Relaxed structures: PbSi2C3

The amount of B in PbSi2C3 was varied, by putting it in place of one C atom (site 4 of 6) in cells of 36 and 12 atoms. In each cell the atoms and the lattice relaxed.

PbSi2C3 (P3m1), relaxed in WC (Quantum ESPRESSO):
{"group": "P3m1", "cell": {"a": 3.283, "c": 16.398}, "sites": [["C", "1a", 0, 0, 0.4544], ["C", "1a", 0, 0, 0.8059], ["C", "1b", "1/3", "2/3", 0.1104], ["C", "1b", "1/3", "2/3", 0.6568], ["C", "1c", "2/3", "1/3", 0.2586], ["C", "1c", "2/3", "1/3", 0.9576], ["Pb", "1a", 0, 0, 0.32], ["Pb", "1b", "1/3", "2/3", 0.5161], ["Si", "1a", 0, 0, 0.6904], ["Si", "1b", "1/3", "2/3", 0.9946], ["Si", "1c", "2/3", "1/3", 0.1466], ["Si", "1c", "2/3", "1/3", 0.8424]]}

PbSi2C3 (P3m1), relaxed in HSE06 (VASP):
{"group": "P3m1", "cell": {"a": 3.275, "c": 16.308}, "sites": [["C", "1a", 0, 0, 0.4546], ["C", "1a", 0, 0, 0.8056], ["C", "1b", "1/3", "2/3", 0.1108], ["C", "1b", "1/3", "2/3", 0.6558], ["C", "1c", "2/3", "1/3", 0.2595], ["C", "1c", "2/3", "1/3", 0.9577], ["Pb", "1a", 0, 0, 0.3197], ["Pb", "1b", "1/3", "2/3", 0.5152], ["Si", "1a", 0, 0, 0.6901], ["Si", "1b", "1/3", "2/3", 0.9951], ["Si", "1c", "2/3", "1/3", 0.1473], ["Si", "1c", "2/3", "1/3", 0.8425]]}

B substituting for C (site 4 of 6) in PbSi2C3 (P3m1), 5.56% B, relaxed in r2SCAN (VASP):
{"group": "P31m", "cell": {"a": 5.697, "c": 16.508}, "sites": [["B", "1a", 0, 0, 0.808], ["C", "1a", 0, 0, 0.4538], ["C", "2b", "1/3", "2/3", 0.4521], ["C", "2b", "1/3", "2/3", 0.807], ["C", "3c", 0, 0.3326, 0.1103], ["C", "3c", 0, 0.3348, 0.6566], ["C", "3c", 0, 0.6628, 0.9592], ["C", "3c", 0, 0.6673, 0.257], ["Pb", "1a", 0, 0, 0.3201], ["Pb", "2b", "1/3", "2/3", 0.3191], ["Pb", "3c", 0, 0.3354, 0.5175], ["Si", "1a", 0, 0, 0.691], ["Si", "2b", "1/3", "2/3", 0.6931], ["Si", "3c", 0, 0.3329, 0.994], ["Si", "3c", 0, 0.6611, 0.8427], ["Si", "3c", 0, 0.667, 0.1446]]}

B substituting for C (site 4 of 6) in PbSi2C3 (P3m1), 5.56% B, relaxed in PBEsol (GPAW):
{"group": "P31m", "cell": {"a": 5.69, "c": 16.455}, "sites": [["B", "1a", 0, 0, 0.8078], ["C", "1a", 0, 0, 0.4541], ["C", "2b", "1/3", "2/3", 0.4524], ["C", "2b", "1/3", "2/3", 0.8068], ["C", "3c", 0, 0.3326, 0.1109], ["C", "3c", 0, 0.3348, 0.6554], ["C", "3c", 0, 0.6629, 0.9594], ["C", "3c", 0, 0.6674, 0.2581], ["Pb", "1a", 0, 0, 0.3208], ["Pb", "2b", "1/3", "2/3", 0.3197], ["Pb", "3c", 0, 0.3354, 0.5173], ["Si", "1a", 0, 0, 0.6902], ["Si", "2b", "1/3", "2/3", 0.6921], ["Si", "3c", 0, 0.3327, 0.994], ["Si", "3c", 0, 0.6608, 0.8422], ["Si", "3c", 0, 0.6669, 0.1449]]}

B substituting for C (site 4 of 6) in PbSi2C3 (P3m1), 5.56% B, relaxed in HSE06 (VASP):
{"group": "P31m", "cell": {"a": 5.677, "c": 16.402}, "sites": [["B", "1a", 0, 0, 0.8075], ["C", "1a", 0, 0, 0.4541], ["C", "2b", "1/3", "2/3", 0.4523], ["C", "2b", "1/3", "2/3", 0.8066], ["C", "3c", 0, 0.3327, 0.1111], ["C", "3c", 0, 0.3352, 0.6549], ["C", "3c", 0, 0.6629, 0.9595], ["C", "3c", 0, 0.6674, 0.2585], ["Pb", "1a", 0, 0, 0.3207], ["Pb", "2b", "1/3", "2/3", 0.3196], ["Pb", "3c", 0, 0.3354, 0.517], ["Si", "1a", 0, 0, 0.6902], ["Si", "2b", "1/3", "2/3", 0.6923], ["Si", "3c", 0, 0.3328, 0.9941], ["Si", "3c", 0, 0.6609, 0.8424], ["Si", "3c", 0, 0.667, 0.1449]]}

B substituting for C (site 4 of 6) in PbSi2C3 (P3m1), 16.7% B, relaxed in r2SCAN (VASP):
12
Lattice="1.6522 -2.8617 0 -3.3044 0 0 0 0 -16.7799" pbc="T T T"
Si -1.652 -0.954 -16.771
C 0 -1.908 -16.178
Si 0 -1.908 -14.274
B 0 0 -13.495
Si 0 0 -11.497
C -1.652 -0.954 -10.908
Pb -1.652 -0.954 -8.604
C 0 0 -7.551
Pb 0 0 -5.344
C 0 -1.908 -4.327
Si 0 -1.908 -2.481
C -1.652 -0.954 -1.899

B substituting for C (site 4 of 6) in PbSi2C3 (P3m1), 16.7% B, relaxed in PBEsol (GPAW):
12
Lattice="1.6487 -2.8556 0 -3.2974 0 0 0 0 -16.7323" pbc="T T T"
Si -1.649 -0.952 -16.722
C 0 -1.904 -16.136
Si 0 -1.904 -14.225
B 0 0 -13.449
Si 0 0 -11.451
C -1.649 -0.952 -10.858
Pb -1.649 -0.952 -8.58
C 0 0 -7.534
Pb 0 0 -5.34
C 0 -1.904 -4.331
Si 0 -1.904 -2.477
C -1.649 -0.952 -1.903

B substituting for C (site 4 of 6) in PbSi2C3 (P3m1), 16.7% B, relaxed in WC (Quantum ESPRESSO):
12
Lattice="1.6493 -2.8566 0 -3.2986 0 0 0 0 -16.7587" pbc="T T T"
Si -1.649 -0.952 -16.743
C 0 -1.904 -16.158
Si 0 -1.904 -14.247
B 0 0 -13.478
Si 0 0 -11.482
C -1.649 -0.952 -10.891
Pb -1.649 -0.952 -8.602
C 0 0 -7.543
Pb 0 0 -5.345
C 0 -1.904 -4.325
Si 0 -1.904 -2.472
C -1.649 -0.952 -1.898
